Computed properties of VMo2 (C2/m)

The starting structure is a calculated one from the Alexandria database (agm002029721).

How was it computed?
Structure relaxed by r2SCAN in our DFT code. Relaxed separately: the hybrid HSE06 (our DFT code) and PBEsol (our DFT code).

Computing times, on virtual CPUs of a shared AMD EPYC server
Method | k-points | One run
r2SCAN (our DFT code) | 9×9×8 | 56 s on 1 CPU
r2SCAN (VASP) | 9×9×8 | not given
PBEsol (our DFT code) | 9×9×8 | 48 s on 1 CPU
MS-B86bl (VASP) | 9×9×8 | not given
r2SCAN+rVV10 (our DFT code) | 9×9×8 | 30 s on 1 CPU
HSE06 (our DFT code) | 7×7×7 | 51 s on 4 CPUs
RPA@r2SCAN (VASP) | n/a | not given
One run is the wall time to compute the 6-atom cell from scratch, at fixed geometry with those k-points, plus any analysis of its bands, orbitals and charges, which differs between methods. The RPA's time for a cell covers about twenty starts of its program, on the primitive cell and several k-meshes, which count as one run.

HSE06 tends to make a metal's bands too wide and its moments too large, so a GGA is often nearer to measurement. The density of states is a broadened average over interpolated bands, and can be 20% or more from the value at the Fermi level itself.

Where are the atoms?
The crystal is monoclinic (C2/m). Its primitive cell in fractional coordinates:
a, b, c = 5.127, 5.127, 5.347 Å; α, β, γ = 121.24°, 121.24°, 50.37°
V 0.1678 0.1678 0.2543
V 0.8322 0.8322 0.7457
Mo 0.1666 0.1666 0.7495
Mo 0.8334 0.8334 0.2505
Mo 0.5 0.5 0.7527
Mo 0.5 0.5 0.2473

What does the calculation predict?
Property | r2SCAN | HSE06 | PBEsol
Formation energy (eV/atom) | −0.126 | −0.136 | −0.121
Volume per atom (Å³) | 14.78 | 14.54 | 14.49
Bulk modulus (GPa) | n/a | n/a | 255
Density of states at E_F (states/eV per atom) | 0.54 | 0.45 | 0.56
Shear modulus (GPa) | n/a | n/a | 106
Debye temperature from elasticity (K) | n/a | n/a | 462

It has no band gap in r2SCAN, and the states at the Fermi level are mainly Mo d and V d. It has none in HSE06 either.

What is known of its stability?
At 0 K, r2SCAN finds no imaginary vibration at the zone centre, though the machine-learned potential SevenNet-0 finds almost no stiffness against one strain. The RPA's numerical error is about 5 meV per atom in a crystal with a clear gap and 15 in one without, or at times three times that, so it doesn't resolve smaller differences. In RPA@r2SCAN (VASP), at the r2SCAN geometry, this crystal's formation energy from the elements is −0.120 eV/atom.